Relaxed structures from a DFT study of Rh on Al's site in AlAs (F-43m)

They can include metastable forms and reference structures, such as a clean host or a free molecule. Learned potentials proposed many of the starting structures, and made any amorphous part.

A periodic cell (Al26As27Rh), relaxed in r2SCAN:
54
Lattice="-8.5181 0 8.5181 0 8.5181 8.5181 -8.5181 8.5181 0" pbc="T T T"
Al -2.823 0.061 2.825
Al -2.812 5.593 2.815
Al -8.494 5.739 2.828
Al -5.582 8.46 2.941
Al -8.473 11.306 2.86
As -4.256 4.227 4.262
As -7.071 7.076 4.312
As -9.919 9.937 4.29
Al -2.925 8.474 5.588
Al -5.697 0.062 5.691
Al -5.701 5.594 5.708
Al -11.359 5.693 5.678
Al -8.505 8.503 5.704
Al -11.343 11.359 5.694
As -7.121 4.165 7.117
As -9.923 7.079 7.116
As -4.303 7.082 7.07
As -12.751 9.937 7.115
As -7.101 9.955 7.105
As -9.936 12.803 7.098
Rh -8.515 0.234 8.52
Al -8.516 5.621 8.518
Al -14.214 5.739 8.546
Al -2.818 5.743 8.489
Al -11.338 8.504 8.531
Al -5.695 8.505 8.506
Al -2.854 11.308 8.47
Al -8.516 11.382 8.52
Al -14.187 11.302 8.56
As -9.914 4.166 9.917
As -7.114 7.082 9.92
As -4.285 9.941 9.921
As -9.934 9.955 9.932
As -12.761 12.812 9.935
As -7.099 12.805 9.94
As -9.844 15.736 9.854
As -12.728 7.077 9.967
As -15.509 9.783 10.057
Al -8.53 8.506 11.336
Al -11.35 11.378 11.348
Al -5.689 11.364 11.344
Al -5.68 5.692 11.355
As -9.965 7.08 12.728
As -7.116 9.942 12.746
As -12.776 9.99 12.778
As -15.615 12.814 12.797
As -9.943 12.816 12.755
As -12.78 15.64 12.775
Al -8.545 5.742 14.213
Al -8.569 11.311 14.173
Al -14.204 11.379 14.207
As -10.043 9.809 15.501
As -12.796 12.815 15.615
As -15.703 15.736 15.705

A periodic cell (Al26As27Rh, atomic moments summing to 1.3 μB), relaxed in r2SCAN:
54
Lattice="-8.5181 0 8.5181 0 8.5181 8.5181 -8.5181 8.5181 0" pbc="T T T"
Al -5.677 5.659 0.031
Rh -8.51 8.503 0.007
Al -2.805 0.026 2.809
Al -5.667 2.819 2.849
Al -8.487 5.656 2.848
Al -2.845 5.683 2.84
As -4.26 4.257 4.259
As -7.091 7.102 4.257
As -9.922 9.943 4.253
Al -5.713 0.025 5.708
Al -2.854 2.817 5.668
Al -8.525 2.852 5.691
Al -11.354 5.691 5.684
Al -5.675 5.683 5.677
Al -0.034 5.657 5.67
Al -8.51 8.516 5.676
As -7.1 4.277 7.099
As -9.937 7.115 7.101
As -4.252 7.104 7.089
As -12.789 9.941 7.114
As -7.092 9.941 7.094
As -9.949 12.743 7.086
Al -11.339 2.849 8.512
Al -5.694 2.853 8.523
Al -8.517 5.692 8.519
Al -2.84 5.661 8.484
Al -11.365 8.516 8.526
Al -5.671 8.516 8.51
Al -8.519 11.345 8.517
As -9.936 4.277 9.938
As -12.786 7.103 9.945
As -7.098 7.116 9.936
As -15.627 9.931 9.938
As -9.944 9.941 9.941
As -4.249 9.942 9.922
As -7.089 12.744 9.948
As -12.777 12.789 9.945
As -9.886 15.576 9.895
Al -8.513 2.857 11.35
Al -5.681 5.694 11.353
Al -14.199 8.538 11.36
Al -8.527 8.516 11.361
Al -11.36 11.362 11.363
As -9.947 7.102 12.778
As -12.774 9.949 12.78
As -7.115 9.944 12.782
As -15.605 12.79 12.776
As -9.945 12.788 12.781
As -12.776 15.634 12.778
Al -11.348 8.539 14.201
Al -14.19 11.362 14.195
As -9.918 9.925 15.627
As -12.772 12.788 15.612
As -15.668 15.575 15.658

A periodic cell (Al26As27Rh, charge +2), relaxed in r2SCAN:
54
Lattice="-8.5181 0 8.5181 0 8.5181 8.5181 -8.5181 8.5181 0" pbc="T T T"
Al -2.845 2.852 0.074
Al -5.644 5.656 0.06
Al -5.676 2.857 2.845
Al -0.068 2.857 2.846
Al -2.87 0.072 2.868
Al -8.465 5.656 2.872
Al -2.849 5.688 2.851
Al -5.667 8.488 2.85
As -4.259 4.269 4.26
As -7.1 7.113 4.269
As -9.935 9.94 4.28
Al -5.647 0.072 5.649
Al -0.058 5.659 5.647
Al -8.451 2.849 5.676
Al -2.841 2.857 5.673
Al -11.336 5.677 5.698
Al -5.671 5.688 5.665
Al -8.516 8.519 5.696
Al -2.848 8.488 5.672
Al -5.684 11.343 5.687
As -7.098 4.291 7.095
As -9.935 7.105 7.101
As -4.277 7.115 7.097
As -12.75 9.941 7.098
As -7.101 9.943 7.1
As -9.933 12.769 7.102
Al -5.669 2.856 8.443
Al -8.517 5.699 8.518
Al -2.874 5.659 8.454
Al -11.339 8.519 8.52
Al -5.697 8.521 8.517
Al -8.517 11.346 8.519
Rh -8.511 16.969 8.524
As -9.938 4.293 9.939
As -12.761 7.114 9.938
As -7.102 7.106 9.935
As -15.674 9.901 9.875
As -9.936 9.943 9.936
As -4.285 9.941 9.938
As -7.102 12.77 9.935
As -9.937 15.632 9.931
As -12.786 12.763 9.951
Al -5.697 5.682 11.339
Al -8.519 8.521 11.341
Al -11.349 11.342 11.354
As -9.937 7.115 12.764
As -7.099 9.941 12.756
As -12.777 9.952 12.779
As -15.604 12.765 12.769
As -9.947 12.761 12.789
As -12.775 15.586 12.778
As -12.765 12.761 15.607
As -15.618 15.632 15.621
As -9.872 9.891 15.687

A periodic cell (Al26As27Rh, charge -2, atomic moments summing to 1.4 μB), relaxed in r2SCAN:
54
Lattice="-8.5181 0 8.5181 0 8.5181 8.5181 -8.5181 8.5181 0" pbc="T T T"
Al -5.651 8.522 2.869
As -4.258 4.25 4.26
As -7.085 7.081 4.271
As -9.936 9.935 4.266
Al -5.698 5.641 5.704
Al -8.509 8.507 5.676
Al -11.347 11.355 5.691
As -7.108 4.197 7.109
As -9.931 7.087 7.106
As -4.264 7.083 7.088
As -12.774 9.934 7.099
As -7.1 9.945 7.102
As -9.937 12.804 7.096
Rh -8.525 0.215 8.513
Al -8.517 5.634 8.518
Al -11.362 8.508 8.526
Al -5.672 8.508 8.511
Al -8.517 11.386 8.519
Al -14.202 11.307 8.577
Al -11.316 14.25 8.559
As -9.926 4.197 9.929
As -7.105 7.088 9.93
As -9.935 9.945 9.935
As -4.26 9.934 9.937
As -12.766 12.795 9.932
As -7.096 12.805 9.941
As -9.869 15.703 9.878
As -12.768 7.082 9.95
As -15.544 9.888 10.015
Al -11.334 5.641 11.336
Al -5.687 11.355 11.346
Al -8.558 14.25 11.323
Al -11.327 17.007 11.332
Al -8.525 8.508 11.362
Al -16.977 11.308 11.356
Al -11.364 11.366 11.366
Al -14.192 14.185 11.364
As -9.949 7.083 12.768
As -12.777 9.944 12.777
As -7.099 9.936 12.771
As -15.62 12.793 12.79
As -9.932 12.795 12.763
As -12.777 15.62 12.777
Al -11.382 8.525 14.169
Al -8.577 11.312 14.196
Al -14.187 11.366 14.192
Al -11.363 14.183 14.191
Al -16.994 14.251 14.235
Al -14.226 17.007 14.223
As -10.017 9.907 15.531
As -12.789 12.796 15.624
As -15.68 15.704 15.683
Al -11.353 11.311 16.977
Al -14.235 14.251 16.997

A periodic cell (Al26As27Rh, charge -4), relaxed in r2SCAN:
54
Lattice="-8.5181 0 8.5181 0 8.5181 8.5181 -8.5181 8.5181 0" pbc="T T T"
Al -2.109 2.104 0.38
As -4.277 4.261 4.234
As -7.126 7.111 4.208
As -9.937 9.931 4.264
Al -2.905 8.44 5.555
Al -5.728 5.681 5.658
Al -8.514 8.504 5.685
Al -11.356 11.355 5.68
As -7.098 4.214 7.074
As -9.943 7.058 7.1
As -4.268 7.058 7.076
As -12.803 9.936 7.085
As -7.07 9.938 7.106
As -9.948 12.812 7.097
Rh -8.91 0.477 8.457
Al -8.515 5.615 8.52
Al -11.386 8.494 8.507
Al -5.638 8.501 8.529
Al -8.512 11.377 8.51
Al -14.245 11.301 8.591
Al -11.321 14.25 8.597
As -12.851 7.089 9.883
As -7.079 7.059 9.938
As -15.712 9.913 9.89
As -9.95 9.937 9.925
As -12.787 12.775 9.928
As -7.105 12.845 9.889
As -9.91 15.747 9.858
As -9.908 4.219 9.969
As -4.218 9.884 9.986
Al -11.389 5.656 11.269
Al -8.524 8.494 11.344
Al -14.277 8.596 11.259
Al -5.678 11.366 11.276
Al -8.623 14.271 11.262
Al -16.936 11.354 11.383
Al -11.373 11.357 11.393
Al -14.181 14.154 11.409
Al -11.358 16.92 11.394
As -9.953 7.027 12.714
As -12.854 9.922 12.722
As -7.055 9.924 12.713
As -9.917 12.814 12.748
As -15.601 12.784 12.858
As -12.783 15.57 12.856
Al -8.506 11.297 14.145
Al -14.278 16.965 14.242
Al -14.091 11.419 14.268
Al -11.417 14.067 14.267
Al -16.974 14.284 14.264
As -10.204 10.078 15.154
As -15.827 15.843 15.725
As -12.698 12.694 15.797
Al -14.283 14.263 16.823

A periodic cell (Al26As27Rh, charge -3, atomic moments summing to 0.7 μB), relaxed in r2SCAN:
54
Lattice="-8.5181 0 8.5181 0 8.5181 8.5181 -8.5181 8.5181 0" pbc="T T T"
Al -2.115 2.118 0.373
As -4.275 4.251 4.233
As -7.126 7.1 4.231
As -9.945 9.939 4.284
Al -5.719 5.663 5.657
Al -8.517 8.512 5.696
Al -11.369 11.358 5.694
As -7.126 4.206 7.054
As -9.95 7.063 7.094
As -4.267 7.076 7.056
As -12.82 9.933 7.09
As -7.068 9.947 7.103
As -9.947 12.813 7.094
Rh -8.86 0.442 8.51
Al -8.524 5.621 8.51
Al -11.393 8.491 8.503
Al -5.639 8.507 8.518
Al -8.513 11.378 8.506
Al -14.273 11.297 8.566
Al -11.332 14.254 8.562
As -12.839 7.08 9.894
As -7.081 7.062 9.918
As -9.955 9.937 9.908
As -12.804 12.779 9.908
As -7.098 12.836 9.888
As -9.932 15.746 9.896
As -9.893 4.213 9.97
As -15.696 9.912 9.977
As -4.211 9.883 9.974
Al -11.382 5.641 11.272
Al -8.526 8.493 11.32
Al -14.249 8.552 11.303
Al -5.669 11.362 11.27
Al -8.587 14.263 11.267
Al -16.952 11.373 11.429
Al -11.385 11.357 11.352
Al -14.192 14.169 11.399
Al -11.376 16.951 11.422
As -9.948 7.029 12.698
As -12.846 9.944 12.722
As -7.064 9.927 12.695
As -9.964 12.833 12.715
As -15.59 12.8 12.872
As -12.801 15.58 12.857
Al -11.42 8.455 14.039
Al -8.539 11.343 14.06
Al -14.296 16.976 14.243
Al -14.087 11.429 14.279
Al -11.436 14.085 14.272
Al -16.983 14.291 14.258
As -10.129 10.014 15.182
As -15.804 15.804 15.746
As -12.668 12.676 15.805
Al -14.249 14.238 16.841

A periodic cell (Al26As27Rh, charge -1, atomic moments summing to 0.7 μB), relaxed in r2SCAN:
54
Lattice="-8.5181 0 8.5181 0 8.5181 8.5181 -8.5181 8.5181 0" pbc="T T T"
Al -5.708 5.703 0.008
Al -2.782 0.015 2.791
Al -2.825 5.636 2.822
Al -8.505 5.698 2.825
Al -5.643 8.519 2.883
As -4.258 4.236 4.26
As -7.076 7.081 4.277
As -9.917 9.94 4.261
Al -5.736 0.014 5.728
Al -5.688 5.636 5.7
Al -11.363 5.695 5.675
Al -0.009 5.701 5.698
Al -8.504 8.507 5.678
Al -11.361 11.331 5.682
As -7.112 4.215 7.112
As -9.932 7.102 7.108
As -4.262 7.086 7.08
As -12.787 9.936 7.12
As -7.092 9.945 7.096
As -9.946 12.764 7.087
Rh -8.525 0.155 8.514
Al -8.517 5.656 8.52
Al -2.805 5.707 8.509
Al -11.365 8.507 8.533
Al -5.67 8.509 8.505
Al -8.517 11.361 8.518
Al -14.211 11.33 8.576
As -9.822 15.653 9.85
As -9.923 4.215 9.926
As -7.102 7.103 9.93
As -9.943 9.944 9.94
As -4.249 9.939 9.917
As -12.766 12.809 9.939
As -7.089 12.764 9.948
As -12.771 7.083 9.958
As -15.559 9.87 10.015
Al -5.671 5.696 11.362
Al -8.53 8.508 11.359
Al -16.979 11.337 11.357
Al -5.675 11.332 11.355
Al -11.361 11.373 11.362
As -9.957 7.083 12.763
As -7.119 9.941 12.776
As -12.776 9.961 12.777
As -15.608 12.81 12.788
As -9.945 12.812 12.764
As -12.777 15.656 12.777
Al -11.388 8.526 14.157
Al -8.577 11.342 14.195
Al -14.189 11.374 14.194
As -10.004 9.896 15.534
As -12.788 12.812 15.615
As -15.724 15.651 15.715
Al -11.346 11.337 16.975

A periodic cell (Al26As27Rh, charge -1, atomic moments summing to 2 μB), relaxed in r2SCAN:
54
Lattice="-8.5181 0 8.5181 0 8.5181 8.5181 -8.5181 8.5181 0" pbc="T T T"
Al -5.682 2.845 2.837
As -4.259 4.269 4.259
As -7.099 7.104 4.254
As -9.941 9.945 4.257
Al -2.837 2.845 5.68
Al -5.682 5.688 5.681
Al -8.518 8.52 5.672
As -7.096 4.26 7.096
As -9.937 7.102 7.099
As -4.256 7.104 7.098
As -12.778 9.945 7.094
As -7.099 9.943 7.099
As -9.939 12.788 7.097
Al -8.517 5.672 8.519
Al -11.363 8.52 8.518
Al -5.672 8.52 8.519
Al -14.211 11.344 8.532
Al -8.518 11.368 8.518
Al -11.354 14.205 8.533
Rh -8.515 17.011 8.521
As -9.939 4.26 9.94
As -12.78 7.104 9.938
As -7.098 7.103 9.938
As -15.625 9.93 9.929
As -9.937 9.943 9.937
As -4.258 9.945 9.942
As -12.782 12.774 9.937
As -7.098 12.789 9.938
As -9.945 15.61 9.946
Al -14.207 8.544 11.346
Al -17.02 11.344 11.343
Al -11.354 5.688 11.355
Al -8.517 8.52 11.364
Al -11.363 11.359 11.365
Al -14.197 14.189 11.357
Al -8.535 14.204 11.355
Al -11.352 17.027 11.352
As -9.937 7.104 12.782
As -12.775 9.938 12.779
As -7.095 9.945 12.779
As -15.617 12.774 12.772
As -9.935 12.773 12.785
As -12.777 15.612 12.777
Al -11.343 8.544 14.212
Al -8.535 11.341 14.214
Al -14.188 11.359 14.192
Al -17.02 14.204 14.201
Al -11.356 14.188 14.198
Al -14.202 17.027 14.202
As -9.924 9.926 15.63
As -12.769 12.772 15.62
As -15.608 15.61 15.609
Al -11.34 11.341 17.022
Al -14.199 14.204 17.02

A periodic cell (Al26As27Rh, charge +1, atomic moments summing to 0.7 μB), relaxed in r2SCAN:
54
Lattice="-8.5181 0 8.5181 0 8.5181 8.5181 -8.5181 8.5181 0" pbc="T T T"
Al -5.657 5.69 0.042
Al -2.845 0.07 2.847
Al -5.677 2.85 2.832
Al -2.824 5.643 2.831
Al -8.528 11.338 2.846
Al -8.473 5.689 2.856
Al -5.624 8.48 2.886
As -4.252 4.249 4.257
As -7.079 7.096 4.287
As -9.922 9.938 4.284
Al -2.876 8.49 5.632
Al -5.664 0.071 5.662
Al -5.679 5.643 5.684
Al -11.343 5.683 5.685
Al -0.037 5.695 5.661
Al -8.504 8.51 5.698
Al -11.346 11.368 5.681
Al -5.678 11.357 5.683
As -7.105 4.229 7.101
As -9.924 7.091 7.104
As -4.283 7.101 7.08
As -12.744 9.936 7.103
As -7.096 9.95 7.1
As -9.929 12.787 7.097
Rh -8.51 0.033 8.518
Al -8.513 5.659 8.514
Al -2.847 5.695 8.468
Al -11.332 8.509 8.524
Al -5.692 8.512 8.509
Al -14.185 11.336 8.493
Al -2.842 11.338 8.523
Al -8.511 11.365 8.517
As -9.923 4.229 9.925
As -7.103 7.092 9.924
As -4.279 9.941 9.924
As -9.93 9.95 9.931
As -12.771 12.782 9.938
As -7.095 12.787 9.935
As -9.897 15.66 9.909
As -12.74 7.096 9.95
As -15.586 9.843 9.962
Al -5.685 5.684 11.343
Al -8.52 8.511 11.333
Al -11.346 11.358 11.349
As -9.946 7.1 12.745
As -7.105 9.941 12.746
As -12.772 9.966 12.774
As -15.605 12.784 12.778
As -9.941 12.785 12.77
As -12.773 15.61 12.773
Al -8.508 11.339 14.181
As -9.954 9.856 15.587
As -12.775 12.785 15.607
As -15.636 15.661 15.648

A periodic cell (Al63As64Rh), relaxed in r2SCAN:
128
Lattice="-11.3574 0 11.3574 0 11.3574 11.3574 -11.3574 11.3574 0" pbc="T T T"
Al -8.55 8.585 0.034
Al -2.805 0.038 2.807
Al -2.817 5.619 2.818
Al -5.653 8.48 2.843
Al -11.326 8.583 2.814
Al -11.32 14.136 2.841
Al -8.41 11.322 2.952
As -4.255 4.24 4.256
As -7.094 7.081 4.265
As -9.909 9.926 4.301
As -12.765 12.772 4.28
Al -5.68 0.02 5.679
Al -5.679 5.654 5.679
Al -14.193 8.528 5.675
Al -8.514 8.48 5.707
Al -2.842 8.481 5.653
Al -11.345 11.348 5.697
Al -5.679 11.336 5.679
Al -14.191 14.193 5.687
Al -8.508 14.202 5.696
Al -11.352 17.041 5.689
As -7.103 4.24 7.103
As -9.94 7.064 7.12
As -4.264 7.081 7.094
As -12.771 9.929 7.109
As -7.103 9.923 7.105
As -15.607 12.773 7.109
As -9.933 12.782 7.108
As -12.772 15.618 7.103
Al -2.945 11.331 8.409
Al -8.555 0.039 8.549
Al -8.541 5.619 8.541
Al -17.043 8.528 8.524
Al -11.356 8.499 8.527
Al -5.702 8.482 8.517
Al -14.189 11.349 8.528
Al -8.521 11.349 8.522
Al -17.031 14.192 8.525
Al -11.353 14.203 8.527
Al -5.695 14.203 8.507
Al -14.196 17.035 8.521
As -12.772 7.077 9.944
As -7.12 7.066 9.939
As -15.609 9.929 9.945
As -9.941 9.929 9.941
As -4.294 9.931 9.908
As -12.774 12.78 9.942
As -7.107 12.782 9.933
As -15.614 15.617 9.943
As -9.938 15.637 9.938
As -12.782 18.469 9.932
As -9.96 4.181 9.956
As -18.44 12.771 9.951
Al -2.805 8.589 11.323
Al -5.693 11.349 11.344
Al -2.839 14.137 11.315
Rh -11.359 0.243 11.356
Al -11.358 5.635 11.357
Al -14.19 8.499 11.36
Al -8.526 8.5 11.356
Al -17.022 11.348 11.371
Al -11.358 11.353 11.358
Al -19.882 14.132 11.396
Al -14.19 14.202 11.363
Al -8.526 14.203 11.353
Al -17.028 17.04 11.362
Al -11.358 17.057 11.358
As -12.665 21.415 12.676
As -12.758 4.181 12.758
As -15.596 7.065 12.776
As -9.945 7.077 12.77
As -18.419 9.928 12.808
As -12.776 9.929 12.775
As -7.108 9.93 12.769
As -15.61 12.782 12.781
As -9.942 12.781 12.773
As -4.276 12.773 12.763
As -18.455 15.608 12.787
As -12.779 15.637 12.777
As -7.102 15.618 12.771
As -15.591 18.502 12.76
As -9.934 18.469 12.784
As -21.191 12.629 12.892
Al -11.36 8.5 14.188
Al -5.675 8.528 14.19
Al -14.195 11.35 14.194
Al -8.527 11.35 14.187
Al -17.021 14.202 14.208
Al -11.363 14.203 14.188
Al -5.684 14.193 14.189
Al -19.872 17.035 14.201
Al -8.52 17.034 14.195
Al -14.19 17.07 14.189
As -12.775 7.065 15.595
As -15.612 9.923 15.611
As -9.946 9.93 15.606
As -12.783 12.783 15.606
As -7.109 12.774 15.605
As -21.284 15.611 15.621
As -9.945 15.619 15.612
As -15.61 15.65 15.608
As -18.458 18.472 15.614
As -12.764 18.5 15.592
As -15.599 21.311 15.597
As -18.405 12.8 15.669
Al -8.525 8.528 17.039
Al -11.371 11.35 17.019
Al -14.209 14.203 17.019
Al -8.525 14.194 17.028
Al -11.366 17.042 17.026
Al -17.038 17.055 17.035
As -12.808 9.93 18.417
As -15.67 12.8 18.403
As -9.953 12.775 18.435
As -12.79 15.614 18.448
As -18.464 15.65 18.464
As -21.312 18.5 18.481
As -15.619 18.472 18.456
As -18.477 21.311 18.474
Al -11.392 8.587 19.904
Al -11.401 14.141 19.87
Al -14.203 17.036 19.87
Al -19.884 17.07 19.883
As -12.885 12.646 21.179
As -15.622 15.612 21.284
As -18.483 18.501 21.311
As -21.403 21.414 21.402
Al -17.047 17.042 22.708

A periodic cell (Al63As64Rh, charge +2), relaxed in r2SCAN:
128
Lattice="-11.3574 0 11.3574 0 11.3574 11.3574 -11.3574 11.3574 0" pbc="T T T"
Al -5.676 5.676 0.023
Al -8.498 8.504 0.05
Al -2.848 2.851 0.059
Al -0.056 2.853 2.847
Al -8.51 5.675 2.849
Al -8.51 11.317 2.846
Al -2.861 0.058 2.858
Al -5.691 2.854 2.85
Al -2.851 5.695 2.851
Al -11.311 8.505 2.857
Al -5.67 8.514 2.85
As -4.26 4.264 4.259
As -7.098 7.103 4.259
As -9.939 9.944 4.273
As -12.775 12.777 4.28
Al -5.678 0.028 5.679
Al -8.508 2.853 5.668
Al -2.849 2.853 5.688
Al -11.337 5.675 5.681
Al -5.679 5.684 5.678
Al -0.023 5.676 5.677
Al -14.189 8.518 5.692
Al -8.509 8.514 5.686
Al -2.85 8.514 5.669
Al -5.678 11.348 5.679
Al -11.355 11.358 5.704
Al -8.521 14.19 5.681
As -7.098 4.264 7.097
As -9.94 7.108 7.1
As -4.26 7.103 7.097
As -12.778 9.938 7.104
As -7.104 9.943 7.101
As -15.611 12.779 7.102
As -9.935 12.784 7.103
As -12.779 15.615 7.103
Al -8.498 0.058 8.497
Al -11.302 2.85 8.511
Al -5.668 2.853 8.506
Al -14.189 5.68 8.526
Al -8.508 5.695 8.505
Al -2.849 5.674 8.507
Al -17.022 8.519 8.525
Al -11.354 8.525 8.523
Al -5.689 8.514 8.505
Al -0.049 8.505 8.498
Al -2.847 11.316 8.512
Al -14.191 11.361 8.523
Al -8.523 11.357 8.522
Al -11.36 14.194 8.522
Al -5.68 14.19 8.522
Al -8.52 17.025 8.521
As -9.939 4.285 9.937
As -12.78 7.107 9.934
As -7.103 7.108 9.938
As -15.61 9.938 9.936
As -9.94 9.943 9.939
As -4.279 9.944 9.937
As -18.432 12.777 9.938
As -12.777 12.78 9.938
As -7.105 12.784 9.934
As -15.61 15.615 9.935
As -9.936 15.614 9.935
As -12.775 18.441 9.939
Al -8.508 2.854 11.297
Al -5.68 5.677 11.332
Al -2.86 8.504 11.304
Al -11.357 5.708 11.357
Al -14.191 8.525 11.36
Al -8.524 8.525 11.354
Al -17.009 11.357 11.359
Al -11.358 11.361 11.357
Al -5.706 11.358 11.355
Al -14.192 14.194 11.355
Al -8.523 14.194 11.36
Al -11.357 17.014 11.358
Rh -11.354 22.684 11.36
As -21.348 12.738 12.721
As -12.756 21.33 12.749
As -12.776 4.285 12.776
As -15.613 7.108 12.776
As -9.936 7.107 12.779
As -18.438 9.944 12.776
As -12.776 9.943 12.775
As -7.106 9.939 12.778
As -15.611 12.783 12.78
As -9.939 12.78 12.776
As -4.283 12.777 12.776
As -18.466 15.606 12.779
As -12.779 15.614 12.779
As -7.105 15.615 12.779
As -9.941 18.442 12.775
As -15.613 18.459 12.784
Al -8.526 5.683 14.189
Al -11.36 8.525 14.191
Al -5.693 8.52 14.189
Al -14.192 11.357 14.192
Al -8.524 11.361 14.191
Al -17.032 14.19 14.194
Al -11.355 14.194 14.192
Al -14.194 17.025 14.195
As -12.776 7.108 15.613
As -15.612 9.943 15.612
As -9.937 9.939 15.61
As -18.466 12.781 15.605
As -12.781 12.784 15.611
As -7.104 12.779 15.612
As -21.292 15.607 15.606
As -15.62 15.614 15.621
As -9.937 15.615 15.611
As -18.458 18.452 15.614
As -12.784 18.459 15.612
As -15.613 21.283 15.613
Al -8.525 8.52 17.023
Al -11.36 11.358 17.01
Al -14.193 14.19 17.035
Al -17.036 17.036 17.036
As -12.777 9.944 18.439
As -9.94 12.777 18.434
As -15.605 12.78 18.468
As -18.452 15.615 18.452
As -12.778 15.605 18.468
As -21.288 18.46 18.46
As -15.614 18.45 18.458
As -18.459 21.283 18.459
As -15.605 15.605 21.294
As -18.459 18.459 21.288
As -21.319 21.33 21.32
As -12.72 12.731 21.355

A periodic cell (Al63As64Rh, charge -2, atomic moments summing to 1.4 μB), relaxed in r2SCAN:
128
Lattice="-11.3574 0 11.3574 0 11.3574 11.3574 -11.3574 11.3574 0" pbc="T T T"
As -4.256 4.253 4.258
As -7.098 7.096 4.26
As -9.929 9.932 4.261
As -12.777 12.774 4.254
Al -5.678 5.672 5.68
Al -8.527 8.514 5.682
Al -11.352 11.355 5.663
Al -14.183 14.187 5.674
As -7.101 4.253 7.101
As -9.937 7.081 7.104
As -4.259 7.096 7.099
As -12.773 9.937 7.099
As -7.094 9.933 7.096
As -15.615 12.779 7.101
As -9.939 12.779 7.099
As -12.774 15.625 7.098
Al -8.538 5.644 8.539
Al -11.359 8.505 8.517
Al -5.679 8.515 8.529
Al -14.197 11.351 8.519
Al -8.513 11.357 8.515
Al -17.043 14.187 8.532
Al -11.352 14.206 8.519
Al -14.184 17.049 8.532
As -9.945 4.211 9.946
As -12.772 7.085 9.943
As -7.103 7.082 9.937
As -15.617 9.937 9.943
As -9.937 9.933 9.938
As -4.258 9.933 9.931
As -18.463 12.773 9.938
As -12.776 12.781 9.939
As -7.098 12.779 9.94
As -15.618 15.625 9.941
As -9.94 15.633 9.941
As -12.778 18.485 9.936
Rh -11.367 0.203 11.35
Al -11.357 5.636 11.358
Al -14.198 8.505 11.356
Al -8.516 8.505 11.36
Al -17.053 11.355 11.363
Al -11.357 11.355 11.358
Al -5.661 11.355 11.353
Al -19.895 14.146 11.41
Al -14.197 14.206 11.363
Al -8.517 14.206 11.353
Al -17.029 17.043 11.377
Al -11.357 17.074 11.359
Al -14.149 19.938 11.394
As -12.703 21.375 12.711
As -12.769 4.21 12.77
As -15.612 7.081 12.779
As -9.942 7.085 12.773
As -18.455 9.932 12.787
As -12.778 9.934 12.778
As -7.097 9.937 12.773
As -21.227 12.731 12.848
As -15.617 12.779 12.777
As -9.938 12.781 12.777
As -4.251 12.773 12.778
As -18.45 15.621 12.775
As -12.775 15.633 12.775
As -7.096 15.625 12.775
As -15.605 18.477 12.769
As -9.936 18.484 12.781
Al -14.176 5.644 14.177
Al -17.034 8.515 14.188
Al -11.355 8.505 14.199
Al -19.844 11.372 14.23
Al -14.201 11.357 14.202
Al -8.517 11.352 14.198
Al -22.663 14.146 14.18
Al -17.039 14.202 14.204
Al -11.362 14.206 14.198
Al -5.671 14.187 14.184
Al -19.872 17.026 14.201
Al -8.53 17.048 14.185
Al -14.197 17.058 14.199
Al -17.028 19.876 14.2
Al -11.392 19.935 14.156
Al -14.153 22.678 14.156
As -12.778 7.082 15.612
As -15.62 9.934 15.62
As -9.942 9.937 15.617
As -18.429 12.785 15.644
As -12.776 12.779 15.617
As -7.1 12.779 15.615
As -21.297 15.621 15.623
As -15.611 15.627 15.613
As -9.94 15.625 15.619
As -18.457 18.46 15.616
As -12.77 18.476 15.607
As -15.613 21.306 15.613
Al -14.187 8.515 17.035
Al -17.037 11.37 17.036
Al -19.869 14.201 17.034
Al -14.202 14.201 17.041
Al -8.531 14.187 17.043
Al -22.695 17.043 17.044
Al -17.036 17.04 17.037
Al -11.378 17.044 17.029
Al -19.873 19.876 17.045
Al -14.199 19.876 17.028
Al -17.036 22.71 17.037
Al -11.362 11.355 17.053
As -15.645 12.784 18.428
As -12.775 15.623 18.448
As -12.785 9.933 18.456
As -9.937 12.773 18.463
As -18.46 15.628 18.461
As -21.303 18.476 18.467
As -15.615 18.46 18.458
As -18.46 21.306 18.46
Al -14.229 11.373 19.843
Al -17.032 14.201 19.871
Al -11.407 14.151 19.889
Al -14.2 17.025 19.872
Al -19.874 17.058 19.875
Al -22.679 19.937 19.921
Al -17.045 19.876 19.874
Al -19.919 22.678 19.919
As -12.857 12.75 21.213
As -15.624 15.623 21.299
As -18.466 18.477 21.304
As -21.364 21.375 21.368
Al -14.181 14.15 22.665
Al -17.044 17.044 22.695
Al -19.92 19.936 22.681
